Orthorhombic Eu2Pt9Ga from first principles

The starting structure is that of La2Ni9Al (Cmmm), with La replaced by Eu, Al replaced by Ga, and Ni replaced by Pt.

VASP relaxed the atoms and the lattice in PBE+U, with PBE PAW potentials (Ga_d, Eu, Pt), a 520 eV cutoff, Gaussian smearing of 0.1 eV, U = 6 eV on Eu f and 5×3×3 k-points along the computed cell's own vectors. The spins are collinear and spin–orbit coupling is left out, so no moment has an orbital part. An atom's moment is the part within a sphere round it, so the atoms' moments needn't add up to the cell's. In a test, a search of spin orders like the one below ended with antiparallel spins for three in four known antiferromagnets, and with parallel ones for seven in eight ferromagnets.

Computing times, on virtual CPUs of a shared server
Method | k-points | Work | Runs | Total CPU time
PBE+U (VASP) | 5×3×3 | 1 cell of 24 atoms, relaxed | 8 | 45 h
A total includes any relaxation, mostly from another method's geometry, and further runs for band edges, spin states, other properties or references, whose cells and meshes can differ.

The PBE+U formation energy is against the pure elements, each relaxed by the same method, and has no fitted corrections. In a test on known compounds, such values lay typically 0.05 eV per atom from measured enthalpies, and over 0.18 in one case of ten. It doesn't show whether the crystal is stable against other compounds.

The crystal is orthorhombic (Cmmm). Its 24-atom cell in POSCAR format:
Eu2Pt9Ga
1.0
5.5311 0 0
0 0 8.8248
0 -9.2841 0
Ga Eu Pt
2 4 18
Direct
0.5 0.5 0
0 0.5 0.5
0 0.7647 0
0 0.2353 0
0.5 0.7647 0.5
0.5 0.2353 0.5
0.5 0.7457 0.1645
0.5 0.2543 0.1645
0.5 0 0
0.5 0.7457 0.8355
0.25 0.5 0.25
0.25 0 0.75
0.25 0 0.25
0.5 0.2543 0.8355
0.25 0.5 0.75
0 0.7457 0.6645
0 0.2543 0.6645
0 0 0.5
0 0.7457 0.3355
0.75 0.5 0.75
0.75 0 0.25
0.75 0 0.75
0 0.2543 0.3355
0.75 0.5 0.25

Spin moments in μB, in the same order of atoms:
PBE+U: 0.00 0.00 6.65 −6.65 −6.65 6.65 0.00 0.00 0.00 0.00 0.00 0.00 0.00 0.00 0.00 0.00 0.00 0.00 0.00 0.00 0.00 0.00 0.00 0.00

Net spin moment of the 24-atom cell: PBE+U gives 0.00 μB
Formation energy: PBE+U gives −0.624 eV/atom
Volume: PBE+U gives 18.88 Å³ per atom

In PBE+U the state given has antiparallel spins that cancel, and no gap or one of under 0.1 eV. Its spins started with sizes of 7 μB on Eu. The cell was doubled to hold this order. The crystal was first relaxed from a start with parallel spins, and two other patterns of signs were then tried at that geometry. The lower lay 3 meV per atom of Eu below the first state, so it was relaxed in its turn and is the one given. The first had parallel spins, with a net moment of 27.46 μB for this cell. So small a difference leaves the true order open. The relaxation kept the symmetry of the atoms and their starting spins. Any distortions of under 0.02 Å were then averaged out.